Relaxed structures: Ti5Zn2Al

In Ti5Zn2Al, one Ti atom in 20 (next to 4 Al and 8 Ti) was replaced by V or Nb. All runs used one cell of 32 atoms, in which the atoms and the lattice relaxed.

V substituting for Ti (next to 4 Al and 8 Ti) in Ti5Zn2Al (I4/mmm), 1 in 20, relaxed in r2SCAN (our DFT code):
{"group": "C2/m", "cell": {"a": 11.283, "b": 11.281, "c": 8.409, "beta": 109.6}, "sites": [["Al", "4g", 0, 0.2484, 0], ["Al", "4i", 0.2485, 0, 0.0002], ["Ti", "2b", 0, 0.5, 0], ["Ti", "4e", 0.25, 0.25, 0], ["Ti", "8j", 0.0601, 0.1236, 0.7472], ["Ti", "8j", 0.0612, 0.375, 0.7447], ["Ti", "8j", 0.1868, 0.1235, 0.2534], ["Ti", "8j", 0.1886, 0.3748, 0.2548], ["V", "2a", 0, 0, 0], ["Zn", "4i", 0.1249, 0, 0.5015], ["Zn", "4i", 0.1254, 0.5, 0.4998], ["Zn", "8j", 0.1253, 0.2495, 0.5012]]}

V substituting for Ti (next to 4 Al and 8 Ti) in Ti5Zn2Al (I4/mmm), 1 in 20, relaxed in PBEsol (our DFT code) (doubtful: it relaxed to a cell whose proportions differ from the given one's by over 8%):
{"group": "C2/m", "cell": {"a": 11.173, "b": 11.172, "c": 8.356, "beta": 109.53}, "sites": [["Al", "4g", 0, 0.2484, 0], ["Al", "4i", 0.2485, 0, 0.0003], ["Ti", "2b", 0, 0.5, 0], ["Ti", "4e", 0.25, 0.25, 0], ["Ti", "8j", 0.0604, 0.1236, 0.7482], ["Ti", "8j", 0.0614, 0.3749, 0.7455], ["Ti", "8j", 0.1865, 0.1235, 0.2524], ["Ti", "8j", 0.1884, 0.3748, 0.254], ["V", "2a", 0, 0, 0], ["Zn", "4i", 0.1249, 0, 0.5015], ["Zn", "4i", 0.1254, 0.5, 0.4998], ["Zn", "8j", 0.1252, 0.2495, 0.5011]]}

V substituting for Ti (next to 4 Al and 8 Ti) in Ti5Zn2Al (I4/mmm), 1 in 20, relaxed in BEEF-vdW (VASP):
{"group": "C2/m", "cell": {"a": 11.318, "b": 11.316, "c": 8.505, "beta": 109.43}, "sites": [["Al", "4g", 0, 0.2486, 0], ["Al", "4i", 0.2487, 0, 0.0003], ["Ti", "2b", 0, 0.5, 0], ["Ti", "4e", 0.25, 0.25, 0], ["Ti", "8j", 0.0612, 0.1236, 0.7513], ["Ti", "8j", 0.0621, 0.3748, 0.7484], ["Ti", "8j", 0.1858, 0.1236, 0.2494], ["Ti", "8j", 0.1877, 0.3748, 0.251], ["V", "2a", 0, 0, 0], ["Zn", "4i", 0.1247, 0, 0.5011], ["Zn", "4i", 0.1256, 0.5, 0.4999], ["Zn", "8j", 0.1253, 0.2493, 0.5009]]}

V substituting for Ti (next to 4 Al and 8 Ti) in Ti5Zn2Al (I4/mmm), 1 in 20, relaxed in HSE06 (our DFT code):
{"group": "C2/m", "cell": {"a": 11.244, "b": 11.232, "c": 8.515, "beta": 109.28}, "sites": [["Al", "4g", 0, 0.2485, 0], ["Al", "4i", 0.2486, 0, 0.0003], ["Ti", "2b", 0, 0.5, 0], ["Ti", "4e", 0.25, 0.25, 0], ["Ti", "8j", 0.0609, 0.1236, 0.7502], ["Ti", "8j", 0.0616, 0.3751, 0.7476], ["Ti", "8j", 0.186, 0.1235, 0.2504], ["Ti", "8j", 0.1877, 0.375, 0.252], ["V", "2a", 0, 0, 0], ["Zn", "4i", 0.1249, 0, 0.5018], ["Zn", "4i", 0.1256, 0.5, 0.5005], ["Zn", "8j", 0.125, 0.2495, 0.5002]]}

Nb substituting for Ti (next to 4 Al and 8 Ti) in Ti5Zn2Al (I4/mmm), 1 in 20, relaxed in r2SCAN (our DFT code):
{"group": "C2/m", "cell": {"a": 11.33, "b": 11.329, "c": 8.427, "beta": 109.65}, "sites": [["Al", "4g", 0, 0.2516, 0], ["Al", "4i", 0.2484, 0.5, 0.9999], ["Nb", "2a", 0, 0, 0], ["Ti", "2b", 0, 0.5, 0], ["Ti", "4e", 0.25, 0.25, 0], ["Ti", "8j", 0.0607, 0.3752, 0.7435], ["Ti", "8j", 0.0616, 0.1254, 0.7443], ["Ti", "8j", 0.1889, 0.3752, 0.2564], ["Ti", "8j", 0.1893, 0.1255, 0.2559], ["Zn", "4i", 0.1246, 0, 0.4993], ["Zn", "4i", 0.1253, 0.5, 0.5001], ["Zn", "8j", 0.125, 0.2497, 0.5001]]}

Nb substituting for Ti (next to 4 Al and 8 Ti) in Ti5Zn2Al (I4/mmm), 1 in 20, relaxed in PBEsol (our DFT code) (doubtful: it relaxed to a cell whose proportions differ from the given one's by over 8%):
{"group": "C2/m", "cell": {"a": 11.224, "b": 11.224, "c": 8.367, "beta": 109.6}, "sites": [["Al", "4g", 0, 0.2516, 0], ["Al", "4i", 0.2484, 0.5, 0.9999], ["Nb", "2a", 0, 0, 0], ["Ti", "2b", 0, 0.5, 0], ["Ti", "4e", 0.25, 0.25, 0], ["Ti", "8j", 0.0609, 0.3751, 0.7443], ["Ti", "8j", 0.0618, 0.1254, 0.7454], ["Ti", "8j", 0.1888, 0.3751, 0.2555], ["Ti", "8j", 0.189, 0.1254, 0.2549], ["Zn", "4i", 0.1246, 0, 0.4995], ["Zn", "4i", 0.1253, 0.5, 0.4998], ["Zn", "8j", 0.125, 0.2497, 0.5002]]}

Nb substituting for Ti (next to 4 Al and 8 Ti) in Ti5Zn2Al (I4/mmm), 1 in 20, relaxed in BEEF-vdW (VASP):
{"group": "C2/m", "cell": {"a": 11.363, "b": 11.363, "c": 8.524, "beta": 109.47}, "sites": [["Al", "4g", 0, 0.2515, 0], ["Al", "4i", 0.2484, 0.5, 0.9999], ["Nb", "2a", 0, 0, 0], ["Ti", "2b", 0, 0.5, 0], ["Ti", "4e", 0.25, 0.25, 0], ["Ti", "8j", 0.0617, 0.3751, 0.7474], ["Ti", "8j", 0.0625, 0.1254, 0.7482], ["Ti", "8j", 0.188, 0.3752, 0.2524], ["Ti", "8j", 0.1884, 0.1255, 0.252], ["Zn", "4i", 0.1246, 0, 0.4996], ["Zn", "4i", 0.1252, 0.5, 0.4999], ["Zn", "8j", 0.1251, 0.2497, 0.5002]]}

Nb substituting for Ti (next to 4 Al and 8 Ti) in Ti5Zn2Al (I4/mmm), 1 in 20, relaxed in HSE06 (our DFT code):
{"group": "C2/m", "cell": {"a": 11.282, "b": 11.277, "c": 8.544, "beta": 109.28}, "sites": [["Al", "4g", 0, 0.2516, 0], ["Al", "4i", 0.2484, 0.5, 0], ["Nb", "2a", 0, 0, 0], ["Ti", "2b", 0, 0.5, 0], ["Ti", "4e", 0.25, 0.25, 0], ["Ti", "8j", 0.0613, 0.3753, 0.7466], ["Ti", "8j", 0.0623, 0.1255, 0.7468], ["Ti", "8j", 0.1881, 0.3754, 0.2533], ["Ti", "8j", 0.1888, 0.1256, 0.2534], ["Zn", "4i", 0.1249, 0, 0.5001], ["Zn", "4i", 0.1254, 0.5, 0.501], ["Zn", "8j", 0.1248, 0.2499, 0.4993]]}
